Relaxed structures: Zn4S2SeTe

A uniaxial stress strained Zn4S2SeTe along [0001]. Positive strain is tensile. Indices refer to the conventional cell of the ordered crystal (P3m1). The atoms and the rest of the lattice relaxed, so that the only stress is the imposed one.

Zn4S2SeTe (P3m1), +1.5% uniaxial strain along [0001], relaxed in PBEsol (GPAW):
{"group": "P3m1", "cell": {"a": 3.941, "c": 13.194}, "sites": [["S", "1a", 0, 0, 0.1747], ["S", "1b", "1/3", "2/3", 0.9422], ["Se", "1a", 0, 0, 0.6988], ["Te", "1b", "1/3", "2/3", 0.429], ["Zn", "1a", 0, 0, 0.5143], ["Zn", "1a", 0, 0, 0.9969], ["Zn", "1b", "1/3", "2/3", 0.2291], ["Zn", "1b", "1/3", "2/3", 0.765]]}

Zn4S2SeTe (P3m1), +3% uniaxial strain along [0001], relaxed in PBEsol (GPAW):
{"group": "P3m1", "cell": {"a": 3.928, "c": 13.389}, "sites": [["S", "1a", 0, 0, 0.174], ["S", "1b", "1/3", "2/3", 0.9414], ["Se", "1a", 0, 0, 0.6981], ["Te", "1b", "1/3", "2/3", 0.4286], ["Zn", "1a", 0, 0, 0.5149], ["Zn", "1a", 0, 0, 0.9975], ["Zn", "1b", "1/3", "2/3", 0.2299], ["Zn", "1b", "1/3", "2/3", 0.7656]]}

Zn4S2SeTe (P3m1), +4.5% uniaxial strain along [0001], relaxed in PBEsol (GPAW):
{"group": "P3m1", "cell": {"a": 3.915, "c": 13.584}, "sites": [["S", "1a", 0, 0, 0.1733], ["S", "1b", "1/3", "2/3", 0.9407], ["Se", "1a", 0, 0, 0.6976], ["Te", "1b", "1/3", "2/3", 0.4282], ["Zn", "1a", 0, 0, 0.5159], ["Zn", "1a", 0, 0, 0.998], ["Zn", "1b", "1/3", "2/3", 0.2301], ["Zn", "1b", "1/3", "2/3", 0.7663]]}

Zn4S2SeTe (P3m1), +4.5% uniaxial strain along [0001], other dimensions held, relaxed in PBEsol (GPAW):
{"group": "P3m1", "cell": {"a": 3.956, "c": 13.584}, "sites": [["S", "1a", 0, 0, 0.1737], ["S", "1b", "1/3", "2/3", 0.941], ["Se", "1a", 0, 0, 0.698], ["Te", "1b", "1/3", "2/3", 0.429], ["Zn", "1a", 0, 0, 0.5152], ["Zn", "1a", 0, 0, 0.9976], ["Zn", "1b", "1/3", "2/3", 0.2298], ["Zn", "1b", "1/3", "2/3", 0.7656]]}
